Relaxed structures: Sr2Mn3Sb2O2

In Sr2Mn3Sb2O2, the spins of the Mn atoms were started parallel, alternating in sign from one plane of Mn to the next, or absent. The atoms, the lattice and the sizes of the moments relaxed in each state.

Sr2Mn3Sb2O2 (I4/mmm), spins ferromagnetic, unstable to distortion according to a learned potential, relaxed in r2SCAN (VASP):
{"group": "I4/mmm", "cell": {"a": 4.231, "c": 20.309}, "sites": [["Mn", "2a", 0, 0, 0], ["Mn", "4d", 0, 0.5, 0.25], ["O", "4c", 0, 0.5, 0], ["Sb", "4e", 0, 0, 0.1627], ["Sr", "4e", 0, 0, 0.42]]}

Sr2Mn3Sb2O2 (I4/mmm), spins ferromagnetic, unstable to distortion according to a learned potential, relaxed in PBEsol (VASP):
{"group": "I4/mmm", "cell": {"a": 4.017, "c": 19.62}, "sites": [["Mn", "2a", 0, 0, 0], ["Mn", "4d", 0, 0.5, 0.25], ["O", "4c", 0, 0.5, 0], ["Sb", "4e", 0, 0, 0.1686], ["Sr", "4e", 0, 0, 0.4155]]}

Sr2Mn3Sb2O2 (started in I4/mmm), spins alternating (100) planes, relaxed in r2SCAN (VASP):
{"group": "Immm", "cell": {"a": 4.221, "b": 4.244, "c": 20.078}, "sites": [["Mn", "2a", 0, 0, 0], ["Mn", "4j", 0, 0.5, 0.2494], ["O", "2b", 0, 0.5, 0.5], ["O", "2d", 0, 0.5, 0], ["Sb", "4i", 0, 0, 0.1648], ["Sr", "4i", 0, 0, 0.4198]]}

Sr2Mn3Sb2O2 (started in I4/mmm), spins alternating (100) planes, relaxed in PBEsol (VASP):
{"group": "Immm", "cell": {"a": 4.098, "b": 4.13, "c": 19.595}, "sites": [["Mn", "2a", 0, 0, 0], ["Mn", "4j", 0, 0.5, 0.2491], ["O", "2b", 0, 0.5, 0.5], ["O", "2d", 0, 0.5, 0], ["Sb", "4i", 0, 0, 0.1661], ["Sr", "4i", 0, 0, 0.4168]]}

Sr2Mn3Sb2O2 (I4/mmm), no spin, relaxed in r2SCAN (VASP):
{"group": "I4/mmm", "cell": {"a": 3.797, "c": 22.494}, "sites": [["Mn", "2a", 0, 0, 0], ["Mn", "4d", 0, 0.5, 0.25], ["O", "4c", 0, 0.5, 0], ["Sb", "4e", 0, 0, 0.1746], ["Sr", "4e", 0, 0, 0.4217]]}

Sr2Mn3Sb2O2 (I4/mmm), no spin, relaxed in PBEsol (VASP):
{"group": "I4/mmm", "cell": {"a": 3.76, "c": 22.191}, "sites": [["Mn", "2a", 0, 0, 0], ["Mn", "4d", 0, 0.5, 0.25], ["O", "4c", 0, 0.5, 0], ["Sb", "4e", 0, 0, 0.1735], ["Sr", "4e", 0, 0, 0.4207]]}
